Relaxed structures: HgZn5S3Te3

In HgZn5S3Te3, one Zn atom in 15 (site 1 of 5) was replaced by Al or In. All runs used one cell of 36 atoms, in which the atoms and the lattice relaxed.

Al substituting for Zn (site 1 of 5) in HgZn5S3Te3 (P3m1), 1 in 15, spin-polarized, relaxed in r2SCAN (VASP):
{"group": "P31m", "cell": {"a": 7.165, "c": 20.44}, "sites": [["Al", "1a", 0, 0, 0.0048], ["Hg", "3c", 0, 0.6729, 0.1613], ["S", "1a", 0, 0, 0.5324], ["S", "2b", "1/3", "2/3", 0.5332], ["S", "3c", 0, 0.6653, 0.387], ["S", "3c", 0, 0.6843, 0.0342], ["Te", "1a", 0, 0, 0.2314], ["Te", "1a", 0, 0, 0.8745], ["Te", "2b", "1/3", "2/3", 0.226], ["Te", "2b", "1/3", "2/3", 0.8741], ["Te", "3c", 0, 0.6675, 0.6965], ["Zn", "1a", 0, 0, 0.3621], ["Zn", "1a", 0, 0, 0.6455], ["Zn", "2b", "1/3", "2/3", 0.0039], ["Zn", "2b", "1/3", "2/3", 0.3582], ["Zn", "2b", "1/3", "2/3", 0.6464], ["Zn", "3c", 0, 0.6638, 0.8241], ["Zn", "3c", 0, 0.6653, 0.502]]}

Al substituting for Zn (site 1 of 5) in HgZn5S3Te3 (P3m1), 1 in 15, spin-polarized, relaxed in PBEsol (VASP):
{"group": "P31m", "cell": {"a": 7.114, "c": 20.288}, "sites": [["Al", "1a", 0, 0, 0.0058], ["Hg", "3c", 0, 0.6726, 0.161], ["S", "1a", 0, 0, 0.5317], ["S", "2b", "1/3", "2/3", 0.5327], ["S", "3c", 0, 0.6654, 0.3864], ["S", "3c", 0, 0.6798, 0.0349], ["Te", "1a", 0, 0, 0.2311], ["Te", "1a", 0, 0, 0.8748], ["Te", "2b", "1/3", "2/3", 0.226], ["Te", "2b", "1/3", "2/3", 0.8746], ["Te", "3c", 0, 0.6676, 0.6966], ["Zn", "1a", 0, 0, 0.3622], ["Zn", "1a", 0, 0, 0.6451], ["Zn", "2b", "1/3", "2/3", 0.0044], ["Zn", "2b", "1/3", "2/3", 0.3582], ["Zn", "2b", "1/3", "2/3", 0.6462], ["Zn", "3c", 0, 0.6639, 0.8242], ["Zn", "3c", 0, 0.6653, 0.5019]]}

Al substituting for Zn (site 1 of 5) in HgZn5S3Te3 (P3m1), 1 in 15, spin-polarized, relaxed in SOGGA11 (VASP):
{"group": "P31m", "cell": {"a": 7.329, "c": 20.377}, "sites": [["Al", "1a", 0, 0, 0.0074], ["Hg", "3c", 0, 0.6743, 0.1609], ["S", "1a", 0, 0, 0.53], ["S", "2b", "1/3", "2/3", 0.5304], ["S", "3c", 0, 0.6654, 0.3859], ["S", "3c", 0, 0.6858, 0.0328], ["Te", "1a", 0, 0, 0.23], ["Te", "1a", 0, 0, 0.8751], ["Te", "2b", "1/3", "2/3", 0.2239], ["Te", "2b", "1/3", "2/3", 0.8749], ["Te", "3c", 0, 0.667, 0.6957], ["Zn", "1a", 0, 0, 0.3648], ["Zn", "1a", 0, 0, 0.6455], ["Zn", "2b", "1/3", "2/3", 0.0079], ["Zn", "2b", "1/3", "2/3", 0.3603], ["Zn", "2b", "1/3", "2/3", 0.6455], ["Zn", "3c", 0, 0.6638, 0.826], ["Zn", "3c", 0, 0.6658, 0.5026]]}

In substituting for Zn (site 1 of 5) in HgZn5S3Te3 (P3m1), 1 in 15, spin-polarized, relaxed in r2SCAN (VASP):
{"group": "P31m", "cell": {"a": 7.192, "c": 20.473}, "sites": [["Hg", "3c", 0, 0.343, 0.8397], ["In", "1a", 0, 0, 0.9843], ["S", "1a", 0, 0, 0.4669], ["S", "2b", "1/3", "2/3", 0.4678], ["S", "3c", 0, 0.3313, 0.6127], ["S", "3c", 0, 0.3802, 0.9622], ["Te", "1a", 0, 0, 0.1286], ["Te", "1a", 0, 0, 0.7777], ["Te", "2b", "1/3", "2/3", 0.1271], ["Te", "2b", "1/3", "2/3", 0.7695], ["Te", "3c", 0, 0.3338, 0.3045], ["Zn", "1a", 0, 0, 0.353], ["Zn", "1a", 0, 0, 0.6461], ["Zn", "2b", "1/3", "2/3", 0.3537], ["Zn", "2b", "1/3", "2/3", 0.6409], ["Zn", "2b", "1/3", "2/3", 0.9975], ["Zn", "3c", 0, 0.3316, 0.4984], ["Zn", "3c", 0, 0.335, 0.1759]]}

In substituting for Zn (site 1 of 5) in HgZn5S3Te3 (P3m1), 1 in 15, spin-polarized, relaxed in PBEsol (VASP):
{"group": "P31m", "cell": {"a": 7.135, "c": 20.353}, "sites": [["Hg", "3c", 0, 0.3436, 0.1601], ["In", "1a", 0, 0, 0.0167], ["S", "1a", 0, 0, 0.5329], ["S", "2b", "1/3", "2/3", 0.5315], ["S", "3c", 0, 0.3311, 0.3869], ["S", "3c", 0, 0.381, 0.0384], ["Te", "1a", 0, 0, 0.2221], ["Te", "1a", 0, 0, 0.8714], ["Te", "2b", "1/3", "2/3", 0.2309], ["Te", "2b", "1/3", "2/3", 0.8731], ["Te", "3c", 0, 0.3343, 0.6954], ["Zn", "1a", 0, 0, 0.3537], ["Zn", "1a", 0, 0, 0.6471], ["Zn", "2b", "1/3", "2/3", 0.0026], ["Zn", "2b", "1/3", "2/3", 0.3599], ["Zn", "2b", "1/3", "2/3", 0.6457], ["Zn", "3c", 0, 0.3312, 0.5015], ["Zn", "3c", 0, 0.3346, 0.8239]]}
